Relaxed structures: Ba3Al2Sn3

In Ba3Al2Sn3, one Ba atom in 12 (9-fold site) was replaced by K, Sr or La. All runs used one cell of 32 atoms, in which the atoms and the lattice relaxed.

Ba3Al2Sn3 (P21/m), relaxed in PBEsol (our DFT code):
{"group": "P2_1/m", "cell": {"a": 4.834, "b": 16.232, "c": 6.814, "beta": 110.49}, "sites": [["Al", "4f", 0.2651, 0.6016, 0.5334], ["Ba", "2e", 0.1503, 0.25, 0.2907], ["Ba", "4f", 0.434, 0.1044, 0.8659], ["Sn", "2e", 0.1522, 0.75, 0.2961], ["Sn", "4f", 0.1462, 0.043, 0.2884]]}

Ba3Al2Sn3 (P21/m), relaxed in SG4 (VASP):
{"group": "P2_1/m", "cell": {"a": 4.831, "b": 16.222, "c": 6.792, "beta": 110.55}, "sites": [["Al", "4f", 0.2661, 0.6018, 0.5347], ["Ba", "2e", 0.1491, 0.25, 0.2886], ["Ba", "4f", 0.4338, 0.1045, 0.8661], ["Sn", "2e", 0.1533, 0.75, 0.2973], ["Sn", "4f", 0.1458, 0.0425, 0.2883]]}

Ba3Al2Sn3 (P21/m), relaxed in HSE06 (our DFT code):
{"group": "P2_1/m", "cell": {"a": 4.905, "b": 16.372, "c": 7.008, "beta": 110.42}, "sites": [["Al", "4f", 0.2627, 0.5997, 0.5275], ["Ba", "2e", 0.1517, 0.25, 0.3013], ["Ba", "4f", 0.43, 0.1041, 0.8582], ["Sn", "2e", 0.1517, 0.75, 0.305], ["Sn", "4f", 0.1505, 0.0456, 0.2997]]}

K substituting for Ba (9-fold site) in Ba3Al2Sn3 (P21/m), 1 in 12, relaxed in PBEsol (our DFT code):
32
Lattice="2.3991 -6.4135 0 -9.5901 0.0023 0 0 0 -16.2771" pbc="T T T"
Sn -7.188 -4.531 -15.579
Sn -2.407 -4.54 -15.586
Al -4.806 -3.379 -14.634
Al 0.002 -3.412 -14.642
Ba -7.218 -0.881 -14.575
Ba -2.383 -0.871 -14.573
K -7.181 -4.623 -12.208
Ba -2.428 -4.562 -12.208
Sn -0.002 -1.977 -12.208
Sn -4.785 -1.894 -12.208
Al -4.806 -3.379 -9.782
Al 0.002 -3.412 -9.774
Ba -7.218 -0.881 -9.84
Ba -2.383 -0.871 -9.843
Sn -7.188 -4.531 -8.837
Sn -2.407 -4.54 -8.829
Sn -4.785 -1.837 -7.43
Sn -0.002 -1.85 -7.424
Ba -4.795 -5.55 -6.464
Ba 0.012 -5.544 -6.461
Al -7.185 -3.002 -6.468
Al -2.394 -2.996 -6.462
Sn -7.19 -4.522 -4.069
Sn -2.404 -4.542 -4.069
Ba -4.789 -1.836 -4.069
Ba 0.019 -1.838 -4.069
Ba -4.795 -5.55 -1.675
Ba 0.012 -5.544 -1.678
Al -7.185 -3.002 -1.67
Al -2.394 -2.996 -1.676
Sn -4.785 -1.837 -0.709
Sn -0.002 -1.85 -0.714

K substituting for Ba (9-fold site) in Ba3Al2Sn3 (P21/m), 1 in 12, relaxed in SG4 (VASP):
32
Lattice="2.3993 -6.3886 0 -9.5887 0.0031 0 0 0 -16.2679" pbc="T T T"
Sn -7.187 -4.513 -15.581
Sn -2.405 -4.522 -15.586
Al -4.803 -3.377 -14.623
Al 0.002 -3.408 -14.632
Ba -7.214 -0.873 -14.565
Ba -2.382 -0.865 -14.561
K -7.179 -4.619 -12.201
Ba -2.426 -4.559 -12.201
Sn 0.001 -1.98 -12.201
Sn -4.784 -1.898 -12.201
Al -4.803 -3.377 -9.779
Al 0.002 -3.408 -9.77
Ba -7.214 -0.873 -9.837
Ba -2.382 -0.865 -9.84
Sn -7.187 -4.513 -8.821
Sn -2.405 -4.522 -8.815
Sn -4.786 -1.829 -7.435
Sn -0.002 -1.841 -7.428
Ba -4.794 -5.529 -6.457
Ba 0.011 -5.524 -6.454
Al -7.184 -2.98 -6.46
Al -2.394 -2.974 -6.457
Sn -7.19 -4.497 -4.067
Sn -2.404 -4.514 -4.067
Ba -4.788 -1.817 -4.067
Ba 0.019 -1.818 -4.067
Ba -4.794 -5.529 -1.677
Ba 0.011 -5.524 -1.68
Al -7.184 -2.98 -1.674
Al -2.394 -2.974 -1.677
Sn -4.786 -1.829 -0.699
Sn -0.002 -1.841 -0.705

K substituting for Ba (9-fold site) in Ba3Al2Sn3 (P21/m), 1 in 12, relaxed in r2SCAN (our DFT code):
32
Lattice="2.4297 -6.5814 0 -9.7404 -0.008 0 0 0 -16.4135" pbc="T T T"
Sn -7.297 -4.598 -15.694
Sn -2.439 -4.588 -15.706
Al -4.883 -3.465 -14.757
Al 0.015 -3.495 -14.762
Ba -7.327 -0.908 -14.694
Ba -2.412 -0.895 -14.702
K -7.29 -4.705 -12.31
Ba -2.454 -4.627 -12.31
Sn -4.86 -1.963 -12.31
Sn -0.008 -2.04 -12.31
Al -4.883 -3.465 -9.864
Al 0.015 -3.495 -9.859
Ba -7.327 -0.908 -9.926
Ba -2.412 -0.895 -9.919
Sn -7.297 -4.598 -8.926
Sn -2.439 -4.588 -8.915
Sn -4.877 -1.966 -7.485
Sn -0.009 -1.976 -7.482
Ba -4.881 -5.705 -6.526
Ba -0.001 -5.698 -6.52
Al -7.31 -3.105 -6.525
Al -2.444 -3.085 -6.518
Sn -7.304 -4.636 -4.103
Sn -2.441 -4.637 -4.103
Ba -4.882 -1.929 -4.103
Ba 0.003 -1.923 -4.103
Ba -4.881 -5.705 -1.681
Ba -0.001 -5.698 -1.686
Al -7.31 -3.105 -1.681
Al -2.444 -3.085 -1.689
Sn -4.877 -1.966 -0.722
Sn -0.009 -1.976 -0.725

K substituting for Ba (9-fold site) in Ba3Al2Sn3 (P21/m), 1 in 12, relaxed in HSE06 (our DFT code):
32
Lattice="2.4342 -6.6073 0 -9.7239 0.0048 0 0 0 -16.3704" pbc="T T T"
Sn -7.285 -4.627 -15.632
Sn -2.439 -4.638 -15.632
Al 0.012 -3.503 -14.742
Al -4.879 -3.447 -14.747
Ba -7.317 -0.941 -14.64
Ba -2.41 -0.928 -14.641
K -7.269 -4.705 -12.278
Ba -2.458 -4.605 -12.278
Sn -0.003 -2.091 -12.278
Sn -4.861 -1.982 -12.278
Ba -7.317 -0.941 -9.916
Ba -2.41 -0.928 -9.915
Al 0.012 -3.503 -9.813
Al -4.879 -3.447 -9.809
Sn -7.285 -4.627 -8.924
Sn -2.439 -4.638 -8.924
Sn 0.003 -1.975 -7.449
Sn -4.852 -1.94 -7.445
Al -7.281 -3.123 -6.553
Ba -4.864 -5.669 -6.506
Ba 0.013 -5.667 -6.508
Al -2.434 -3.129 -6.55
Sn -7.295 -4.563 -4.093
Sn -2.436 -4.593 -4.093
Ba -4.851 -1.954 -4.093
Ba -0.002 -1.975 -4.093
Ba -4.864 -5.669 -1.679
Ba 0.013 -5.667 -1.677
Al -7.281 -3.123 -1.632
Al -2.434 -3.129 -1.635
Sn 0.003 -1.975 -0.736
Sn -4.852 -1.94 -0.74

Sr substituting for Ba (9-fold site) in Ba3Al2Sn3 (P21/m), 1 in 12, relaxed in PBEsol (our DFT code):
32
Lattice="2.4103 -6.3931 0 -9.6208 0.0075 0 0 0 -16.1825" pbc="T T T"
Sn -2.404 -4.524 -15.49
Sn -7.224 -4.559 -15.439
Al -4.822 -3.407 -14.528
Al -0.001 -3.414 -14.491
Ba -7.224 -0.848 -14.486
Ba -2.405 -0.842 -14.473
Ba -2.415 -4.551 -12.137
Sr -7.241 -4.419 -12.137
Sn -4.815 -1.913 -12.137
Sn 0.003 -1.833 -12.137
Al -0.001 -3.414 -9.782
Ba -7.224 -0.848 -9.788
Ba -2.405 -0.842 -9.801
Al -4.822 -3.407 -9.746
Sn -7.224 -4.559 -8.835
Sn -2.404 -4.524 -8.783
Sn 0.004 -1.868 -7.413
Sn -4.795 -1.846 -7.402
Al -7.206 -3.002 -6.46
Ba -4.797 -5.531 -6.418
Ba 0.017 -5.548 -6.421
Al -2.391 -2.981 -6.422
Sn -7.226 -4.504 -4.046
Sn -2.408 -4.526 -4.046
Ba -4.789 -1.843 -4.046
Ba 0.024 -1.839 -4.046
Ba -4.797 -5.531 -1.673
Ba 0.017 -5.548 -1.67
Al -2.391 -2.981 -1.669
Al -7.206 -3.002 -1.631
Sn 0.004 -1.868 -0.679
Sn -4.795 -1.846 -0.689

Sr substituting for Ba (9-fold site) in Ba3Al2Sn3 (P21/m), 1 in 12, relaxed in SG4 (VASP):
32
Lattice="2.4095 -6.3761 0 -9.615 0.0084 0 0 0 -16.1731" pbc="T T T"
Sn -2.401 -4.505 -15.491
Sn -7.219 -4.541 -15.444
Al -4.816 -3.408 -14.514
Al 0.002 -3.414 -14.476
Ba -7.215 -0.843 -14.477
Ba -2.401 -0.839 -14.467
Ba -2.413 -4.551 -12.13
Sr -7.232 -4.425 -12.13
Sn -4.808 -1.912 -12.13
Sn 0.003 -1.831 -12.13
Al 0.002 -3.414 -9.784
Ba -7.215 -0.843 -9.783
Ba -2.401 -0.839 -9.793
Al -4.816 -3.408 -9.745
Sn -7.219 -4.541 -8.815
Sn -2.401 -4.505 -8.769
Sn 0.003 -1.869 -7.418
Sn -4.794 -1.847 -7.406
Ba -4.795 -5.519 -6.413
Ba 0.015 -5.534 -6.416
Al -7.204 -2.983 -6.449
Al -2.392 -2.963 -6.412
Sn -7.228 -4.485 -4.043
Sn -2.41 -4.506 -4.043
Ba -4.788 -1.825 -4.043
Ba 0.023 -1.821 -4.043
Ba -4.795 -5.519 -1.674
Ba 0.015 -5.534 -1.67
Al -2.392 -2.963 -1.675
Al -7.204 -2.983 -1.638
Sn 0.003 -1.869 -0.669
Sn -4.794 -1.847 -0.68

Sr substituting for Ba (9-fold site) in Ba3Al2Sn3 (P21/m), 1 in 12, relaxed in r2SCAN (our DFT code):
32
Lattice="2.4504 -6.5387 0 -9.8224 -0.0079 0 0 0 -16.3256" pbc="T T T"
Sn -7.364 -4.606 -15.552
Sn -2.455 -4.571 -15.606
Al -4.913 -3.491 -14.657
Al 0.006 -3.489 -14.648
Ba -7.375 -0.878 -14.617
Ba -2.443 -0.873 -14.61
Ba -2.453 -4.609 -12.244
Sr -7.372 -4.427 -12.244
Sn -4.918 -1.978 -12.244
Sn 0.004 -1.94 -12.244
Ba -7.375 -0.878 -9.872
Ba -2.443 -0.873 -9.879
Al -4.913 -3.491 -9.831
Al 0.006 -3.489 -9.84
Sn -7.364 -4.606 -8.937
Sn -2.455 -4.571 -8.882
Sn -4.915 -1.973 -7.457
Sn -0.009 -1.975 -7.458
Ba -4.921 -5.67 -6.478
Ba -0.004 -5.669 -6.475
Al -7.373 -3.084 -6.531
Al -2.462 -3.061 -6.502
Sn -7.368 -4.608 -4.081
Sn -2.461 -4.599 -4.081
Ba -4.922 -1.954 -4.081
Ba 0.001 -1.951 -4.081
Ba -4.921 -5.67 -1.685
Ba -0.004 -5.669 -1.688
Al -2.462 -3.061 -1.661
Al -7.373 -3.084 -1.632
Sn -4.915 -1.973 -0.705
Sn -0.009 -1.975 -0.705

La substituting for Ba (9-fold site) in Ba3Al2Sn3 (P21/m), 1 in 12, relaxed in PBEsol (our DFT code):
32
Lattice="2.4161 -6.3748 0 -9.6373 0.0099 0 0 0 -16.1169" pbc="T T T"
Sn -2.392 -4.513 -15.426
Sn -7.235 -4.518 -15.331
Al -4.814 -3.424 -14.44
Al 0.002 -3.424 -14.356
Ba -7.23 -0.807 -14.437
Ba -2.405 -0.805 -14.393
Ba -2.412 -4.56 -12.088
La -7.257 -4.264 -12.088
Sn -4.869 -1.912 -12.088
Sn 0.073 -1.729 -12.088
Al 0.002 -3.424 -9.819
Ba -2.405 -0.805 -9.782
Al -4.814 -3.424 -9.736
Ba -7.23 -0.807 -9.738
Sn -7.235 -4.518 -8.845
Sn -2.392 -4.513 -8.75
Sn -4.808 -1.869 -7.392
Sn 0.001 -1.911 -7.417
Ba 0.012 -5.554 -6.387
Ba -4.823 -5.529 -6.38
Al -7.225 -2.976 -6.447
Al -2.404 -2.98 -6.404
Sn -7.237 -4.458 -4.029
Sn -2.403 -4.541 -4.029
Ba -4.793 -1.876 -4.029
Ba -0.001 -1.874 -4.029
Ba 0.012 -5.554 -1.672
Ba -4.823 -5.529 -1.678
Al -2.404 -2.98 -1.654
Al -7.225 -2.976 -1.611
Sn -4.808 -1.869 -0.667
Sn 0.001 -1.911 -0.642

La substituting for Ba (9-fold site) in Ba3Al2Sn3 (P21/m), 1 in 12, relaxed in SG4 (VASP):
32
Lattice="2.4179 -6.3696 0 -9.6353 0.0135 0 0 0 -16.088" pbc="T T T"
Sn -2.386 -4.491 -15.407
Sn -7.229 -4.497 -15.318
Al -4.809 -3.434 -14.401
Ba -7.223 -0.803 -14.417
Ba -2.402 -0.801 -14.367
Al 0.008 -3.435 -14.313
Ba -2.412 -4.568 -12.066
La -7.25 -4.278 -12.066
Sn -4.867 -1.912 -12.066
Sn 0.087 -1.726 -12.066
Al 0.008 -3.435 -9.819
Ba -2.402 -0.801 -9.765
Al -4.809 -3.434 -9.731
Ba -7.223 -0.803 -9.715
Sn -7.229 -4.497 -8.814
Sn -2.386 -4.491 -8.725
Sn -4.806 -1.886 -7.389
Sn -0.002 -1.928 -7.416
Ba -4.826 -5.525 -6.371
Ba 0.01 -5.55 -6.378
Al -7.227 -2.953 -6.423
Al -2.406 -2.964 -6.383
Sn -2.402 -4.525 -4.022
Sn -7.241 -4.442 -4.022
Ba -4.793 -1.857 -4.022
Ba -0.002 -1.856 -4.022
Ba -4.826 -5.525 -1.673
Ba 0.01 -5.55 -1.666
Al -2.406 -2.964 -1.661
Al -7.227 -2.953 -1.621
Sn -4.806 -1.886 -0.655
Sn -0.002 -1.928 -0.628

La substituting for Ba (9-fold site) in Ba3Al2Sn3 (P21/m), 1 in 12, relaxed in r2SCAN (our DFT code):
32
Lattice="2.4518 -6.5556 0 -9.771 0.0135 0 0 0 -16.2832" pbc="T T T"
Sn -2.43 -4.579 -15.565
Sn -7.329 -4.591 -15.47
Al -4.878 -3.495 -14.596
Ba -7.339 -0.829 -14.585
Al 0 -3.518 -14.522
Ba -2.43 -0.832 -14.54
Ba -2.444 -4.672 -12.212
La -7.354 -4.333 -12.212
Sn -4.931 -1.976 -12.212
Sn 0.067 -1.846 -12.212
Al 0 -3.518 -9.903
Ba -2.43 -0.832 -9.885
Al -4.878 -3.495 -9.829
Ba -7.339 -0.829 -9.84
Sn -7.329 -4.591 -8.955
Sn -2.43 -4.579 -8.86
Sn -4.876 -1.982 -7.451
Sn 0.007 -2.024 -7.474
Ba 0.01 -5.697 -6.455
Al -7.321 -3.075 -6.523
Al -2.437 -3.072 -6.486
Ba -4.88 -5.67 -6.449
Sn -7.338 -4.581 -4.071
Sn -2.443 -4.631 -4.071
Ba -4.866 -1.95 -4.071
Ba 0.006 -1.959 -4.071
Ba -4.88 -5.67 -1.693
Ba 0.01 -5.697 -1.687
Al -2.437 -3.072 -1.655
Al -7.321 -3.075 -1.619
Sn -4.876 -1.982 -0.69
Sn 0.007 -2.024 -0.667

La substituting for Ba (9-fold site) in Ba3Al2Sn3 (P21/m), 1 in 12, relaxed in HSE06 (our DFT code):
32
Lattice="2.4403 -6.5614 0 -9.747 0.0052 0 0 0 -16.2084" pbc="T T T"
Sn -2.426 -4.597 -15.464
Sn -7.317 -4.63 -15.375
Al -4.867 -3.484 -14.533
Al 0.001 -3.488 -14.476
Ba -7.314 -0.868 -14.508
Ba -2.438 -0.873 -14.476
Ba -2.425 -4.644 -12.156
La -7.32 -4.397 -12.156
Sn -4.925 -1.988 -12.156
Sn 0.046 -1.884 -12.156
Al -4.867 -3.484 -9.78
Al 0.001 -3.488 -9.836
Ba -7.314 -0.868 -9.805
Ba -2.438 -0.873 -9.837
Sn -7.317 -4.63 -8.937
Sn -2.426 -4.597 -8.849
Sn -4.878 -1.976 -7.4
Sn 0.007 -1.998 -7.419
Al -7.306 -3.117 -6.51
Al -2.434 -3.093 -6.485
Ba 0.002 -5.662 -6.43
Ba -4.861 -5.644 -6.429
Sn -7.316 -4.613 -4.052
Sn -2.438 -4.578 -4.052
Ba -4.883 -1.963 -4.052
Ba 0.013 -1.973 -4.052
Ba 0.002 -5.662 -1.674
Ba -4.861 -5.644 -1.675
Al -7.306 -3.117 -1.595
Al -2.434 -3.093 -1.62
Sn -4.878 -1.976 -0.704
Sn 0.007 -1.998 -0.686
